Crystal record: Ba2SrCo3O6 (P6322)

The starting structure is that of BaHgO2 (P6322), with Hg replaced by Co, and the Ba on one of its sites replaced by Sr.

Method
VASP relaxed the atoms and the lattice in PBE+U, with PBE PAW potentials (O, Co, Sr_sv, Ba_sv_GW), a 520 eV cutoff, Gaussian smearing of 0.05 eV, U = 3.32 eV on Co d and 4×4×2 k-points along the computed cell's own vectors. r2SCAN was run once at that geometry, with no U, from the same starting spins. The spins are collinear and spin–orbit coupling is left out, so no moment has an orbital part. An atom's moment is the part within a sphere round it, so the atoms' moments needn't add up to the cell's. In a test, such moments on V to Ni lay typically 0.2 to 0.4 μB from measured ordered moments. In a test, a search of spin orders like the one below ended with antiparallel spins for three in four known antiferromagnets, and with parallel ones for seven in eight ferromagnets.

Computing times, on virtual CPUs of a shared Intel Xeon server
Method | k-points | Work | Runs | Total CPU time
PBE+U (VASP) | 4×4×2 | 1 cell of 24 atoms, relaxed | 8 | 6.8 h
r2SCAN (VASP) | 4×4×2 | 1 cell of 24 atoms, fixed geometry | 1 | 64 min
A total includes any relaxation, mostly from another method's geometry, and further runs for band edges, spin states, other properties or references, whose cells and meshes can differ.

The PBE+U formation energy is against the pure elements, each relaxed by the same method but with no U on Co. It includes the fitted corrections of Wang et al. (2021) that the Materials Project uses: −0.687 eV for each O and −1.638 eV for each Co. In a test on known compounds, such values lay typically 0.05 eV per atom from measured enthalpies, and over 0.18 in one case of ten. It doesn't show whether the crystal is stable against other compounds.

Results
Net spin moment of the 24-atom cell: PBE+U gives 0.00 μB, r2SCAN gives 0.00 μB
Formation energy: PBE+U gives −2.015 eV/atom
Volume: PBE+U gives 18.43 Å³ per atom

In PBE+U the state given has antiparallel spins that cancel, and a gap at the computed k-points. Its spins started with sizes of 4 μB on Co. The crystal was first relaxed from a start with parallel spins, and two other patterns of signs were then tried at that geometry. The lower lay 3 meV per atom of Co below the first state, so it was relaxed in its turn and is the one given. The first had parallel spins, with a net moment of 18.00 μB for this cell. So small a difference leaves the true order open. The relaxation kept the symmetry of the atoms and their starting spins. Any distortions of under 0.02 Å were then averaged out.

Structure
The crystal is hexagonal (P6322). Its 24-atom cell in JSON:
{"lattice_angstrom": [[6.6048, 0.0, 0.0], [-3.3024, 5.72, 0.0], [0.0, 0.0, 11.709]], "species": ["O", "O", "O", "O", "O", "O", "O", "O", "O", "O", "O", "O", "Co", "Co", "Co", "Co", "Co", "Co", "Sr", "Sr", "Ba", "Ba", "Ba", "Ba"], "fractional": [[0.7208, 0.0713, 0.6158], [0.6494, 0.9287, 0.3842], [0.3506, 0.2792, 0.6158], [0.0713, 0.7208, 0.3842], [0.0713, 0.3506, 0.1158], [0.9287, 0.6494, 0.6158], [0.7208, 0.6494, 0.8842], [0.9287, 0.2792, 0.8842], [0.6494, 0.7208, 0.1158], [0.2792, 0.3506, 0.3842], [0.2792, 0.9287, 0.1158], [0.3506, 0.0713, 0.8842], [0.7931, 0.5862, 0.75], [0.7931, 0.2069, 0.75], [0.2069, 0.4138, 0.25], [0.2069, 0.7931, 0.25], [0.5862, 0.7931, 0.25], [0.4138, 0.2069, 0.75], [0.0, 0.0, 0.0], [0.0, 0.0, 0.5], [0.6667, 0.3333, 0.4517], [0.3333, 0.6667, 0.9517], [0.6667, 0.3333, 0.0483], [0.3333, 0.6667, 0.5483]]}

Spin moments in μB, in the same order of atoms:
PBE+U: 0.18 −0.18 0.18 −0.18 −0.18 0.18 0.18 0.18 −0.18 −0.18 −0.18 0.18 2.50 2.50 −2.50 −2.50 −2.50 2.50 0.00 0.00 0.00 0.00 0.00 0.00
r2SCAN: 0.22 −0.22 0.22 −0.22 −0.22 0.22 0.22 0.22 −0.22 −0.22 −0.22 0.22 2.44 2.44 −2.44 −2.44 −2.44 2.44 0.00 0.00 0.00 0.00 0.00 0.00